Relaxed structures: HfZrN2

In HfZrN2, every Hf atom was replaced by Ti, Nb or Ta. Each began in the structure of HfZrN2, and the atoms and the lattice relaxed within its symmetry.

HfZrN2 (P-6m2), relaxed in PBEsol (VASP):
{"group": "P-6m2", "cell": {"a": 3.142, "c": 5.412}, "sites": [["Hf", "1d", "1/3", "2/3", 0.5], ["N", "2i", "2/3", "1/3", 0.2541], ["Zr", "1a", 0, 0, 0]]}

HfZrN2 (P-6m2), relaxed in LAK (VASP):
{"group": "P-6m2", "cell": {"a": 3.186, "c": 5.503}, "sites": [["Hf", "1d", "1/3", "2/3", 0.5], ["N", "2i", "2/3", "1/3", 0.2558], ["Zr", "1a", 0, 0, 0]]}

TiZrN2 (P-6m2), relaxed in PBEsol (VASP):
{"group": "P-6m2", "cell": {"a": 3.048, "c": 5.255}, "sites": [["N", "2i", "2/3", "1/3", 0.2631], ["Ti", "1d", "1/3", "2/3", 0.5], ["Zr", "1a", 0, 0, 0]]}

TiZrN2 (P-6m2), relaxed in LAK (VASP):
{"group": "P-6m2", "cell": {"a": 3.094, "c": 5.358}, "sites": [["N", "2i", "2/3", "1/3", 0.2621], ["Ti", "1d", "1/3", "2/3", 0.5], ["Zr", "1a", 0, 0, 0]]}

NbZrN2 (P-6m2), relaxed in PBEsol (VASP):
{"group": "P-6m2", "cell": {"a": 3.042, "c": 5.517}, "sites": [["N", "2i", "2/3", "1/3", 0.2609], ["Nb", "1d", "1/3", "2/3", 0.5], ["Zr", "1a", 0, 0, 0]]}

NbZrN2 (P-6m2), relaxed in LAK (VASP):
{"group": "P-6m2", "cell": {"a": 3.102, "c": 5.651}, "sites": [["N", "2i", "2/3", "1/3", 0.2574], ["Nb", "1d", "1/3", "2/3", 0.5], ["Zr", "1a", 0, 0, 0]]}

TaZrN2 (P-6m2), relaxed in PBEsol (VASP):
{"group": "P-6m2", "cell": {"a": 3.037, "c": 5.532}, "sites": [["N", "2i", "2/3", "1/3", 0.2623], ["Ta", "1d", "1/3", "2/3", 0.5], ["Zr", "1a", 0, 0, 0]]}

TaZrN2 (P-6m2), relaxed in LAK (VASP):
{"group": "P-6m2", "cell": {"a": 3.076, "c": 5.644}, "sites": [["N", "2i", "2/3", "1/3", 0.2631], ["Ta", "1d", "1/3", "2/3", 0.5], ["Zr", "1a", 0, 0, 0]]}

TaZrN2 (P-6m2), held on the lattice of HfZrN2, relaxed in PBEsol (VASP):
{"group": "P-6m2", "cell": {"a": 3.142, "c": 5.412}, "sites": [["N", "2i", "2/3", "1/3", 0.2618], ["Ta", "1d", "1/3", "2/3", 0.5], ["Zr", "1a", 0, 0, 0]]}

TaZrN2 (P-6m2), held on the lattice of HfZrN2, relaxed in PBE (Quantum ESPRESSO):
{"group": "P-6m2", "cell": {"a": 3.173, "c": 5.473}, "sites": [["N", "2i", "2/3", "1/3", 0.262], ["Ta", "1d", "1/3", "2/3", 0.5], ["Zr", "1a", 0, 0, 0]]}

TaZrN2 (P-6m2), held on the lattice of HfZrN2, relaxed in LAK (VASP):
{"group": "P-6m2", "cell": {"a": 3.186, "c": 5.503}, "sites": [["N", "2i", "2/3", "1/3", 0.2625], ["Ta", "1d", "1/3", "2/3", 0.5], ["Zr", "1a", 0, 0, 0]]}
